Relaxed structures: Si4GeC3

One point defect at a time was put into Si4GeC3: C-on-Si antisite; Si-on-Ge antisite. The perfect cell has 32 atoms. Its lattice was held, and the atoms relaxed.

A neutral C-on-Si antisite in Si4GeC3 (P-43m), 32-atom cell, relaxed in PBE (VASP):
{"group": "R3m", "cell": {"a": 13.254, "c": 8.116}, "sites": [["C", "3a", 0, 0, 0.5199], ["C", "9b", 0.0825, 0.1651, 0.9209], ["C", "9b", 0.1442, 0.0721, 0.5784], ["C", "18c", 0.0025, 0.2517, 0.249], ["Ge", "3a", 0, 0, 0.2791], ["Ge", "9b", 0.1684, 0.3368, 0.5811], ["Si", "9b", 0.0007, 0.5004, 0.5228], ["Si", "9b", 0.0896, 0.1791, 0.1634], ["Si", "9b", 0.1468, 0.0734, 0.8221], ["Si", "18c", 0.0945, 0.4145, 0.1568]]}

A neutral Si-on-Ge antisite in Si4GeC3 (P-43m), 32-atom cell, relaxed in PBE (VASP):
{"group": "I-43m", "cell": {"a": 9.372}, "sites": [["C", "24g", 0.0002, 0.2497, 0.2497], ["Ge", "6b", 0, 0, 0.5], ["Si", "2a", 0, 0, 0], ["Si", "8c", 0.135, 0.135, 0.865], ["Si", "24g", 0.1363, 0.3635, 0.6365]]}
